Relaxed structures: AgCu4Bi

In AgCu4Bi, one Ag atom in 4 was replaced by Mg or Pt. All runs used one cell of 24 atoms, in which the atoms and the lattice relaxed.

AgCu4Bi (F-43m), relaxed in r2SCAN (our DFT code):
{"group": "F-43m", "cell": {"a": 7.119}, "sites": [["Ag", "4a", 0, 0, 0], ["Bi", "4c", 0.25, 0.25, 0.25], ["Cu", "16e", 0.1259, 0.1259, 0.6259]]}

AgCu4Bi (F-43m), relaxed in PBEsol (GPAW):
{"group": "F-43m", "cell": {"a": 7.084}, "sites": [["Ag", "4a", 0, 0, 0], ["Bi", "4c", 0.25, 0.25, 0.25], ["Cu", "16e", 0.1259, 0.1259, 0.6259]]}

AgCu4Bi (F-43m), relaxed in LDA (our DFT code):
{"group": "F-43m", "cell": {"a": 6.982}, "sites": [["Ag", "4a", 0, 0, 0], ["Bi", "4c", 0.25, 0.25, 0.25], ["Cu", "16e", 0.1259, 0.1259, 0.6259]]}

AgCu4Bi (F-43m), relaxed in MS-B86bl (VASP):
{"group": "F-43m", "cell": {"a": 7.105}, "sites": [["Ag", "4a", 0, 0, 0], ["Bi", "4c", 0.25, 0.25, 0.25], ["Cu", "16e", 0.1261, 0.1261, 0.6261]]}

AgCu4Bi (F-43m), relaxed in r2SCAN+rVV10+SOC (our DFT code):
{"group": "F-43m", "cell": {"a": 7.084}, "sites": [["Ag", "4a", 0, 0, 0], ["Bi", "4c", 0.25, 0.25, 0.25], ["Cu", "16e", 0.1259, 0.1259, 0.6259]]}

AgCu4Bi (F-43m), relaxed in HSE06 (our DFT code):
{"group": "F-43m", "cell": {"a": 7.19}, "sites": [["Ag", "4a", 0, 0, 0], ["Bi", "4c", 0.25, 0.25, 0.25], ["Cu", "16e", 0.1259, 0.1259, 0.6259]]}

AgCu4Bi (F-43m), relaxed in HSE03 (our DFT code):
{"group": "F-43m", "cell": {"a": 7.197}, "sites": [["Ag", "4a", 0, 0, 0], ["Bi", "4c", 0.25, 0.25, 0.25], ["Cu", "16e", 0.1259, 0.1259, 0.6259]]}

AgCu4Bi (F-43m), relaxed in rev-vdW-DF2 (CP2K):
{"group": "F-43m", "cell": {"a": 7.24}, "sites": [["Ag", "4a", 0, 0, 0], ["Bi", "4c", 0.25, 0.25, 0.25], ["Cu", "16e", 0.126, 0.126, 0.626]]}

Mg substituting for Ag in AgCu4Bi (F-43m), 1 in 4, relaxed in r2SCAN (our DFT code):
{"group": "P-43m", "cell": {"a": 7.126}, "sites": [["Ag", "3c", 0, 0.5, 0.5], ["Bi", "4e", 0.2526, 0.2526, 0.2526], ["Cu", "4e", 0.3735, 0.3735, 0.6265], ["Cu", "12i", 0.1253, 0.1253, 0.6269], ["Mg", "1a", 0, 0, 0]]}

Mg substituting for Ag in AgCu4Bi (F-43m), 1 in 4, relaxed in PBEsol (GPAW):
{"group": "P-43m", "cell": {"a": 7.096}, "sites": [["Ag", "3c", 0, 0.5, 0.5], ["Bi", "4e", 0.2532, 0.2532, 0.2532], ["Cu", "4e", 0.3736, 0.3736, 0.6264], ["Cu", "12i", 0.1255, 0.1255, 0.6264], ["Mg", "1a", 0, 0, 0]]}

Mg substituting for Ag in AgCu4Bi (F-43m), 1 in 4, relaxed in LDA (our DFT code):
{"group": "P-43m", "cell": {"a": 6.993}, "sites": [["Ag", "3c", 0, 0.5, 0.5], ["Bi", "4e", 0.2533, 0.2533, 0.2533], ["Cu", "4e", 0.3735, 0.3735, 0.6265], ["Cu", "12i", 0.1255, 0.1255, 0.6265], ["Mg", "1a", 0, 0, 0]]}

Mg substituting for Ag in AgCu4Bi (F-43m), 1 in 4, relaxed in MS-B86bl (VASP):
{"group": "P-43m", "cell": {"a": 7.112}, "sites": [["Ag", "3c", 0, 0.5, 0.5], ["Bi", "4e", 0.2539, 0.2539, 0.2539], ["Cu", "4e", 0.3721, 0.3721, 0.6279], ["Cu", "12i", 0.1242, 0.1242, 0.6283], ["Mg", "1a", 0, 0, 0]]}

Mg substituting for Ag in AgCu4Bi (F-43m), 1 in 4, relaxed in r2SCAN+rVV10+SOC (our DFT code):
{"group": "P-43m", "cell": {"a": 7.093}, "sites": [["Ag", "3c", 0, 0.5, 0.5], ["Bi", "4e", 0.2525, 0.2525, 0.2525], ["Cu", "4e", 0.3736, 0.3736, 0.6264], ["Cu", "12i", 0.1254, 0.1254, 0.6267], ["Mg", "1a", 0, 0, 0]]}

Mg substituting for Ag in AgCu4Bi (F-43m), 1 in 4, relaxed in HSE06 (our DFT code):
{"group": "P-43m", "cell": {"a": 7.197}, "sites": [["Ag", "3c", 0, 0.5, 0.5], ["Bi", "4e", 0.2527, 0.2527, 0.2527], ["Cu", "4e", 0.3736, 0.3736, 0.6264], ["Cu", "12i", 0.1254, 0.1254, 0.6267], ["Mg", "1a", 0, 0, 0]]}

Mg substituting for Ag in AgCu4Bi (F-43m), 1 in 4, relaxed in HSE03 (our DFT code):
{"group": "P-43m", "cell": {"a": 7.204}, "sites": [["Ag", "3c", 0, 0.5, 0.5], ["Bi", "4e", 0.2527, 0.2527, 0.2527], ["Cu", "4e", 0.3736, 0.3736, 0.6264], ["Cu", "12i", 0.1254, 0.1254, 0.6267], ["Mg", "1a", 0, 0, 0]]}

Pt substituting for Ag in AgCu4Bi (F-43m), 1 in 4, relaxed in r2SCAN (our DFT code):
{"group": "P-43m", "cell": {"a": 7.095}, "sites": [["Ag", "3c", 0, 0.5, 0.5], ["Bi", "4e", 0.2457, 0.2457, 0.2457], ["Cu", "4e", 0.3741, 0.3741, 0.6259], ["Cu", "12i", 0.1252, 0.1252, 0.6277], ["Pt", "1a", 0, 0, 0]]}

Pt substituting for Ag in AgCu4Bi (F-43m), 1 in 4, relaxed in PBEsol (GPAW):
{"group": "P-43m", "cell": {"a": 7.065}, "sites": [["Ag", "3c", 0, 0.5, 0.5], ["Bi", "4e", 0.2461, 0.2461, 0.2461], ["Cu", "4e", 0.3742, 0.3742, 0.6258], ["Cu", "12i", 0.1252, 0.1252, 0.6273], ["Pt", "1a", 0, 0, 0]]}

Pt substituting for Ag in AgCu4Bi (F-43m), 1 in 4, relaxed in LDA (our DFT code):
{"group": "P-43m", "cell": {"a": 6.966}, "sites": [["Ag", "3c", 0, 0.5, 0.5], ["Bi", "4e", 0.2468, 0.2468, 0.2468], ["Cu", "4e", 0.374, 0.374, 0.626], ["Cu", "12i", 0.1252, 0.1252, 0.6274], ["Pt", "1a", 0, 0, 0]]}

Pt substituting for Ag in AgCu4Bi (F-43m), 1 in 4, relaxed in MS-B86bl (VASP):
{"group": "P-43m", "cell": {"a": 7.077}, "sites": [["Ag", "3c", 0, 0.5, 0.5], ["Bi", "4e", 0.2469, 0.2469, 0.2469], ["Cu", "4e", 0.373, 0.373, 0.627], ["Cu", "12i", 0.124, 0.124, 0.629], ["Pt", "1a", 0, 0, 0]]}

Pt substituting for Ag in AgCu4Bi (F-43m), 1 in 4, relaxed in r2SCAN+rVV10+SOC (our DFT code):
{"group": "P-43m", "cell": {"a": 7.063}, "sites": [["Ag", "3c", 0, 0.5, 0.5], ["Bi", "4e", 0.246, 0.246, 0.246], ["Cu", "4e", 0.3741, 0.3741, 0.6259], ["Cu", "12i", 0.1251, 0.1251, 0.6278], ["Pt", "1a", 0, 0, 0]]}

Pt substituting for Ag in AgCu4Bi (F-43m), 1 in 4, relaxed in HSE06 (our DFT code):
{"group": "P-43m", "cell": {"a": 7.16}, "sites": [["Ag", "3c", 0, 0.5, 0.5], ["Bi", "4e", 0.2446, 0.2446, 0.2446], ["Cu", "4e", 0.3741, 0.3741, 0.6259], ["Cu", "12i", 0.125, 0.125, 0.6281], ["Pt", "1a", 0, 0, 0]]}

Pt substituting for Ag in AgCu4Bi (F-43m), 1 in 4, relaxed in HSE03 (our DFT code):
{"group": "P-43m", "cell": {"a": 7.167}, "sites": [["Ag", "3c", 0, 0.5, 0.5], ["Bi", "4e", 0.2446, 0.2446, 0.2446], ["Cu", "4e", 0.3741, 0.3741, 0.6259], ["Cu", "12i", 0.125, 0.125, 0.628], ["Pt", "1a", 0, 0, 0]]}

Pt substituting for Ag in AgCu4Bi (F-43m), 1 in 4, relaxed in rev-vdW-DF2 (CP2K):
{"group": "P-43m", "cell": {"a": 7.215}, "sites": [["Ag", "3c", 0, 0.5, 0.5], ["Bi", "4e", 0.2465, 0.2465, 0.2465], ["Cu", "4e", 0.3738, 0.3738, 0.6262], ["Cu", "12i", 0.125, 0.125, 0.6286], ["Pt", "1a", 0, 0, 0]]}
